Relaxed structures: SnSiO4

In SnSiO4, every Sn atom was replaced by Ti or Zr. Each began in the structure of SnSiO4, and the atoms and the lattice relaxed within its symmetry.

SnSiO4 (Pmn21), relaxed in SCAN (VASP):
{"group": "Pmn2_1", "cell": {"a": 2.953, "b": 9.056, "c": 4.414}, "sites": [["O", "2a", 0, 0.0362, 0.7046], ["O", "2a", 0, 0.2491, 0.2717], ["O", "2a", 0, 0.5213, 0.7023], ["O", "2a", 0, 0.6951, 0.3262], ["Si", "2a", 0, 0.3914, 0.0001], ["Sn", "2a", 0, 0.8564, 0.9951]]}

TiSiO4 (Pmn21), relaxed in r2SCAN (VASP):
{"group": "Pmn2_1", "cell": {"a": 2.813, "b": 8.889, "c": 4.37}, "sites": [["O", "2a", 0, 0.0357, 0.7007], ["O", "2a", 0, 0.241, 0.28], ["O", "2a", 0, 0.5219, 0.6948], ["O", "2a", 0, 0.7032, 0.3177], ["Si", "2a", 0, 0.3868, 0.0013], ["Ti", "2a", 0, 0.8609, 0.0055]]}

TiSiO4 (Pmn21), relaxed in SCAN (VASP):
{"group": "Pmn2_1", "cell": {"a": 2.812, "b": 8.875, "c": 4.363}, "sites": [["O", "2a", 0, 0.0356, 0.7014], ["O", "2a", 0, 0.2411, 0.2797], ["O", "2a", 0, 0.5218, 0.6945], ["O", "2a", 0, 0.703, 0.3177], ["Si", "2a", 0, 0.387, 0.001], ["Ti", "2a", 0, 0.8609, 0.0058]]}

ZrSiO4 (Pmn21), relaxed in r2SCAN (VASP):
{"group": "Pmn2_1", "cell": {"a": 3.005, "b": 9.203, "c": 4.463}, "sites": [["O", "2a", 0, 0.0382, 0.7034], ["O", "2a", 0, 0.2548, 0.2662], ["O", "2a", 0, 0.5184, 0.7035], ["O", "2a", 0, 0.6926, 0.3268], ["Si", "2a", 0, 0.3939, 0.0018], ["Zr", "2a", 0, 0.8532, 0.9982]]}

ZrSiO4 (Pmn21), relaxed in SCAN (VASP):
{"group": "Pmn2_1", "cell": {"a": 3.003, "b": 9.187, "c": 4.455}, "sites": [["O", "2a", 0, 0.0382, 0.7032], ["O", "2a", 0, 0.2548, 0.2661], ["O", "2a", 0, 0.5184, 0.7037], ["O", "2a", 0, 0.6926, 0.3268], ["Si", "2a", 0, 0.3939, 0.002], ["Zr", "2a", 0, 0.8533, 0.9982]]}

TiSiO4 (Pmn21), held on the lattice of SnSiO4, relaxed in r2SCAN (VASP):
{"group": "Pmn2_1", "cell": {"a": 2.958, "b": 9.071, "c": 4.423}, "sites": [["O", "2a", 0, 0.0413, 0.6819], ["O", "2a", 0, 0.2438, 0.2792], ["O", "2a", 0, 0.5211, 0.7013], ["O", "2a", 0, 0.7016, 0.3201], ["Si", "2a", 0, 0.3876, 0.0067], ["Ti", "2a", 0, 0.8564, 0.0108]]}

TiSiO4 (Pmn21), held on the lattice of SnSiO4, relaxed in PBEsol (VASP):
{"group": "Pmn2_1", "cell": {"a": 2.963, "b": 9.105, "c": 4.429}, "sites": [["O", "2a", 0, 0.0428, 0.6794], ["O", "2a", 0, 0.2437, 0.2796], ["O", "2a", 0, 0.521, 0.7004], ["O", "2a", 0, 0.7017, 0.3193], ["Si", "2a", 0, 0.3875, 0.0078], ["Ti", "2a", 0, 0.8554, 0.0134]]}

TiSiO4 (Pmn21), held on the lattice of SnSiO4, relaxed in SCAN (VASP):
{"group": "Pmn2_1", "cell": {"a": 2.953, "b": 9.056, "c": 4.414}, "sites": [["O", "2a", 0, 0.0399, 0.684], ["O", "2a", 0, 0.2431, 0.2795], ["O", "2a", 0, 0.5213, 0.7012], ["O", "2a", 0, 0.702, 0.3198], ["Si", "2a", 0, 0.3873, 0.0061], ["Ti", "2a", 0, 0.8577, 0.0094]]}
